Relaxed structures from a DFT study of C on Al's site in Al2O3 (R-3c); neutral, C relaxed off the site

They can include metastable forms, forms that only their symmetry keeps from distorting, and reference structures, such as a clean host or a free molecule. Many lattices were held, and may come from another functional.

A supercell with the defect (31 Al, 1 C and 48 O atoms, net moment 1 μB), relaxed in r2SCAN:
80
Lattice="-4.7539 -8.2341 0 -9.5079 0 0 -4.7539 -2.7447 -8.6536" pbc="T T T"
Al -14.26 -8.234 -8.391
Al -9.54 -8.229 -8.449
Al -11.861 -4.09 -8.45
Al -7.116 -4.149 -8.449
O -8.754 -9.814 -7.629
O -13.267 -9.631 -7.574
O -15.965 -8.394 -7.574
O -11.154 -8.35 -7.573
O -8.792 -6.774 -7.571
O -13.547 -6.674 -7.574
O -10.976 -5.465 -7.571
O -6.204 -5.486 -7.574
O -8.75 -4.227 -7.571
O -13.628 -3.975 -7.628
O -6.136 -2.674 -7.628
O -11.161 -2.63 -7.574
C -4.751 -2.744 -7.363
Al -7.141 -6.885 -6.719
Al -11.897 -6.84 -6.719
Al -9.48 -2.744 -6.719
Al -16.668 -9.689 -6.186
Al -11.796 -9.593 -6.186
Al -9.506 -5.49 -6.235
Al -14.316 -5.422 -6.186
O -14.963 -9.724 -5.423
O -12.62 -8.1 -5.424
O -7.879 -8.149 -5.432
O -15.197 -6.882 -5.423
O -10.439 -6.842 -5.401
O -12.622 -5.572 -5.431
O -7.868 -5.623 -5.401
O -10.211 -4.006 -5.402
O -8.018 -2.751 -5.431
O -10.293 -9.637 -5.275
O -5.521 -4.1 -5.275
O -12.702 -2.735 -5.275
Al -14.26 -8.235 -4.589
Al -9.514 -8.228 -4.541
Al -11.873 -4.114 -4.541
Al -7.131 -4.128 -4.541
Al -4.752 -2.745 -4.265
Al -11.887 -6.855 -4.087
Al -7.133 -6.869 -4.087
Al -9.498 -2.744 -4.087
O -6.209 -8.25 -3.262
O -13.544 -6.964 -3.261
O -8.765 -1.253 -3.262
O -10.968 -8.184 -3.199
O -8.768 -6.968 -3.233
O -11.156 -5.387 -3.233
O -6.441 -5.408 -3.198
O -8.594 -4.111 -3.233
O -3.821 -4.122 -3.216
O -11.108 -2.874 -3.198
O -6.41 -2.862 -3.215
O -4.024 -1.249 -3.216
Al -9.506 -5.49 -2.401
Al -4.77 -5.476 -2.436
Al -7.108 -1.364 -2.437
Al -2.378 -1.395 -2.436
Al -14.26 -8.234 -1.96
Al -9.483 -8.249 -1.927
Al -11.907 -4.13 -1.927
Al -7.128 -4.09 -1.927
O -12.602 -8.336 -1.107
O -10.195 -6.76 -1.064
O -5.494 -6.75 -1.107
O -8.062 -5.451 -1.063
O -10.26 -4.26 -1.063
O -5.487 -4.228 -1.07
O -3.101 -2.642 -1.07
O -10.421 -1.385 -1.106
O -5.667 -1.367 -1.07
O -7.827 -8.341 -1.049
O -12.814 -5.518 -1.048
O -7.877 -2.611 -1.048
Al -11.837 -6.88 -0.281
Al -7.136 -6.814 -0.281
Al -9.545 -2.776 -0.282
Al -4.752 -2.745 -0.24

A supercell with the defect (63 Al, 1 C and 96 O atoms, net moment 1 μB), relaxed in r2SCAN:
160
Lattice="9.5079 -5.4894 -4.3268 0 10.9788 -4.3268 9.5079 5.4894 4.3268" pbc="T T T"
O 10.143 4.259 -7.645
O 8.126 5.555 -7.645
O 10.256 6.654 -7.645
C 9.508 5.489 -7.38
Al 9.459 2.816 -6.183
Al 11.848 6.784 -6.183
Al 7.217 6.869 -6.183
O 11.142 0.119 -5.414
O 8.579 1.366 -5.41
O 6.393 2.626 -5.399
O 11.148 2.654 -5.427
O 6.233 5.487 -5.427
O 13.544 6.746 -5.41
O 4.04 6.76 -5.414
O 11.143 8.327 -5.427
O 6.402 8.356 -5.41
O 13.342 9.59 -5.414
O 8.738 4.14 -5.281
O 11.062 5.497 -5.281
O 8.725 6.831 -5.281
Al 9.498 0.005 -4.566
Al 4.764 8.241 -4.566
Al 14.263 8.222 -4.566
Al 7.131 4.113 -4.536
Al 11.889 4.12 -4.536
Al 9.504 8.236 -4.536
Al 9.508 5.489 -4.263
Al 9.473 -2.734 -4.127
Al 7.125 1.37 -4.078
Al 11.879 1.369 -4.085
Al 4.755 5.496 -4.085
Al 14.268 5.485 -4.078
Al 2.404 9.632 -4.127
Al 7.132 9.613 -4.078
Al 11.891 9.602 -4.085
Al 16.648 9.571 -4.127
O 7.869 -2.877 -3.252
O 12.534 -2.91 -3.256
O 10.226 -1.293 -3.25
O 0.722 7.069 -3.256
O 3.276 8.259 -3.25
O 17.574 8.253 -3.252
O 15.023 9.502 -3.25
O 3.082 11.092 -3.252
O 15.269 12.309 -3.256
O 5.491 -1.273 -3.244
O 8.051 -0.013 -3.248
O 12.795 -0.015 -3.243
O 5.477 1.254 -3.243
O 10.231 1.251 -3.246
O 14.989 1.252 -3.234
O 7.825 2.821 -3.191
O 12.62 2.838 -3.243
O 3.098 2.862 -3.234
O 5.656 4.12 -3.243
O 10.443 4.111 -3.222
O 15.192 4.115 -3.243
O 3.098 5.395 -3.243
O 7.847 5.369 -3.222
O 12.66 5.366 -3.191
O 17.374 5.392 -3.244
O 5.476 6.983 -3.246
O 10.234 6.988 -3.222
O 15.002 6.979 -3.248
O 12.818 8.235 -3.246
O 8.039 8.281 -3.191
O 5.472 9.503 -3.248
O 10.249 9.51 -3.243
O 7.856 11.098 -3.243
O 12.632 11.088 -3.243
O 5.66 12.35 -3.244
O 10.438 12.354 -3.234
Al 7.138 -1.381 -2.393
Al 11.87 -1.4 -2.4
Al 4.756 2.747 -2.404
Al 14.259 2.745 -2.404
Al 9.504 2.759 -2.418
Al 2.361 6.889 -2.4
Al 7.145 6.859 -2.418
Al 11.875 6.851 -2.418
Al 16.643 6.872 -2.393
Al 4.743 10.977 -2.393
Al 9.509 10.976 -2.404
Al 14.294 10.979 -2.4
Al 4.768 -0.002 -1.939
Al 9.505 0 -1.916
Al 14.259 -0.01 -1.92
Al 2.37 4.125 -1.92
Al 7.135 4.124 -1.921
Al 11.877 4.116 -1.921
Al 16.634 4.13 -1.939
Al 4.756 8.237 -1.916
Al 9.513 8.227 -1.921
Al 14.264 8.231 -1.916
Al 7.122 12.34 -1.939
Al 11.896 12.353 -1.92
O 3.837 -1.366 -1.09
O 8.586 -1.36 -1.073
O 6.402 -0.105 -1.082
O 11.161 -0.121 -1.082
O 15.933 -0.116 -1.067
O 4.033 1.478 -1.091
O 8.786 1.479 -1.074
O 13.549 1.47 -1.066
O 1.441 2.728 -1.067
O 10.973 2.733 -1.072
O 6.195 2.754 -1.07
O 15.719 2.754 -1.091
O 4.007 3.999 -1.066
O 8.781 3.999 -1.073
O 13.534 3.988 -1.07
O 18.281 4.005 -1.09
O 6.389 5.599 -1.072
O 11.163 5.605 -1.073
O 15.906 5.597 -1.083
O 3.823 6.863 -1.082
O 8.581 6.865 -1.073
O 13.343 6.869 -1.074
O 6.396 8.12 -1.074
O 11.163 8.136 -1.072
O 4.038 9.713 -1.073
O 8.795 9.727 -1.07
O 13.541 9.726 -1.082
O 6.216 10.977 -1.083
O 10.969 10.999 -1.066
O 8.772 12.236 -1.091
O 6.407 13.829 -1.09
O 11.15 13.856 -1.067
Al 2.407 1.358 -0.283
Al 7.129 1.379 -0.251
Al 16.637 1.405 -0.283
Al 9.508 5.489 -0.27
Al 14.258 5.484 -0.251
Al 7.138 9.605 -0.251
Al 9.481 13.705 -0.283
Al 11.891 1.364 -0.238
Al 4.744 5.489 -0.238
Al 11.89 9.615 -0.238
Al 4.735 2.736 0.245
Al 9.512 2.738 0.227
Al 14.279 2.733 0.245
Al 7.124 6.862 0.227
Al 11.889 6.868 0.227
Al 9.51 10.999 0.245
O 7.856 2.629 1.072
O 12.631 2.626 1.094
O 5.467 4.217 1.094
O 10.241 4.226 1.07
O 8.048 5.486 1.07
O 12.812 5.489 1.072
O 10.236 6.756 1.07
O 7.857 8.351 1.072
O 10.427 9.625 1.094
Al 7.132 4.109 1.897
Al 11.891 4.122 1.897
Al 9.501 8.237 1.897
Al 9.508 5.489 2.355
O 8.592 4.103 3.205
O 11.167 5.39 3.206
O 8.765 6.976 3.205

A supercell with the defect (31 Al, 1 C and 48 O atoms, net moment 1 μB), relaxed in HSE06:
80
Lattice="-4.7509 -8.2288 0 -9.5018 0 0 -4.7509 -2.7429 -8.6486" pbc="T T T"
Al -14.252 -8.229 -8.388
Al -9.535 -8.225 -8.448
Al -11.856 -4.086 -8.448
Al -7.112 -4.146 -8.447
O -8.756 -9.816 -7.63
O -13.259 -9.624 -7.573
O -15.956 -8.39 -7.572
O -11.148 -8.345 -7.572
O -8.788 -6.77 -7.57
O -13.541 -6.669 -7.572
O -10.971 -5.461 -7.57
O -6.201 -5.483 -7.573
O -8.744 -4.224 -7.57
O -13.625 -3.963 -7.629
O -6.123 -2.673 -7.629
O -11.155 -2.627 -7.573
C -4.75 -2.742 -7.374
Al -7.138 -6.882 -6.72
Al -11.891 -6.834 -6.72
Al -9.474 -2.742 -6.72
Al -16.658 -9.684 -6.183
Al -11.789 -9.585 -6.184
Al -9.501 -5.486 -6.234
Al -14.31 -5.418 -6.183
O -14.954 -9.718 -5.423
O -12.613 -8.094 -5.424
O -7.875 -8.145 -5.433
O -15.189 -6.878 -5.423
O -10.434 -6.837 -5.402
O -12.616 -5.567 -5.432
O -7.864 -5.62 -5.402
O -10.205 -4.003 -5.402
O -8.013 -2.749 -5.432
O -10.289 -9.629 -5.272
O -5.52 -4.098 -5.272
O -12.694 -2.733 -5.272
Al -14.252 -8.229 -4.591
Al -9.51 -8.222 -4.542
Al -11.866 -4.111 -4.542
Al -7.128 -4.126 -4.542
Al -4.75 -2.743 -4.269
Al -7.129 -6.865 -4.087
Al -11.881 -6.85 -4.087
Al -9.493 -2.742 -4.087
O -6.206 -8.245 -3.264
O -13.537 -6.959 -3.263
O -8.76 -1.251 -3.264
O -10.963 -8.178 -3.199
O -8.763 -6.963 -3.234
O -11.15 -5.384 -3.235
O -6.439 -5.404 -3.199
O -8.59 -4.108 -3.235
O -3.819 -4.12 -3.216
O -11.101 -2.873 -3.198
O -6.408 -2.86 -3.215
O -4.023 -1.247 -3.216
Al -9.501 -5.486 -2.404
Al -4.769 -5.471 -2.44
Al -7.104 -1.362 -2.44
Al -2.378 -1.395 -2.44
Al -14.252 -8.229 -1.961
Al -9.477 -8.244 -1.927
Al -11.902 -4.128 -1.927
Al -7.125 -4.086 -1.927
O -12.594 -8.33 -1.111
O -10.188 -6.755 -1.066
O -5.493 -6.745 -1.112
O -8.059 -5.447 -1.065
O -10.256 -4.258 -1.065
O -5.485 -4.225 -1.072
O -3.1 -2.64 -1.072
O -10.416 -1.386 -1.111
O -5.665 -1.366 -1.072
O -7.822 -8.336 -1.05
O -12.807 -5.515 -1.049
O -7.874 -2.608 -1.05
Al -11.83 -6.876 -0.286
Al -7.133 -6.808 -0.286
Al -9.541 -2.775 -0.286
Al -4.75 -2.743 -0.243

A supercell with the defect (31 Al, 1 C and 48 O atoms, net moment 1 μB), relaxed in PBEsol:
80
Lattice="-4.7727 -8.2666 0 -9.5455 0 0 -4.7727 -2.7555 -8.6721" pbc="T T T"
Al -9.578 -8.264 -8.467
Al -7.144 -4.163 -8.467
Al -11.913 -4.106 -8.467
Al -14.317 -8.267 -8.407
O -8.793 -9.862 -7.644
O -13.316 -9.67 -7.593
O -16.032 -8.43 -7.592
O -11.2 -8.384 -7.594
O -8.829 -6.799 -7.591
O -13.604 -6.696 -7.592
O -11.019 -5.486 -7.591
O -6.228 -5.508 -7.594
O -8.786 -4.245 -7.591
O -13.689 -3.983 -7.643
O -6.152 -2.683 -7.643
O -11.207 -2.638 -7.594
C -4.771 -2.755 -7.383
Al -11.944 -6.868 -6.74
Al -7.17 -6.911 -6.74
Al -9.52 -2.755 -6.74
Al -16.737 -9.727 -6.201
Al -11.843 -9.632 -6.201
Al -9.545 -5.511 -6.25
Al -14.373 -5.442 -6.201
O -15.023 -9.764 -5.439
O -7.911 -8.18 -5.448
O -12.67 -8.131 -5.44
O -15.26 -6.908 -5.439
O -10.483 -6.869 -5.416
O -12.672 -5.595 -5.447
O -7.899 -5.647 -5.416
O -10.252 -4.021 -5.417
O -8.052 -2.762 -5.446
O -10.334 -9.676 -5.29
O -5.544 -4.114 -5.29
O -12.756 -2.746 -5.29
Al -14.317 -8.267 -4.606
Al -9.554 -8.259 -4.557
Al -11.92 -4.13 -4.557
Al -7.161 -4.145 -4.557
Al -4.772 -2.756 -4.279
Al -11.937 -6.881 -4.097
Al -7.162 -6.897 -4.097
Al -9.536 -2.754 -4.097
O -6.233 -8.283 -3.273
O -13.601 -6.993 -3.272
O -8.801 -1.255 -3.273
O -11.011 -8.213 -3.207
O -8.804 -6.997 -3.242
O -11.203 -5.407 -3.243
O -6.471 -5.428 -3.207
O -8.628 -4.127 -3.243
O -3.836 -4.136 -3.227
O -11.152 -2.888 -3.206
O -6.436 -2.875 -3.226
O -4.044 -1.253 -3.227
Al -9.545 -5.511 -2.412
Al -4.791 -5.496 -2.45
Al -7.136 -1.369 -2.45
Al -2.39 -1.401 -2.45
Al -14.318 -8.267 -1.964
Al -9.521 -8.282 -1.931
Al -11.956 -4.146 -1.931
Al -7.157 -4.105 -1.93
O -12.653 -8.371 -1.113
O -7.858 -8.376 -1.054
O -10.233 -6.785 -1.068
O -5.516 -6.775 -1.113
O -12.868 -5.541 -1.054
O -8.099 -5.47 -1.067
O -10.303 -4.281 -1.067
O -5.508 -4.247 -1.076
O -7.909 -2.619 -1.054
O -3.114 -2.65 -1.076
O -10.465 -1.39 -1.112
O -5.694 -1.373 -1.076
Al -11.885 -6.908 -0.29
Al -7.165 -6.84 -0.29
Al -9.585 -2.787 -0.29
Al -4.772 -2.756 -0.247
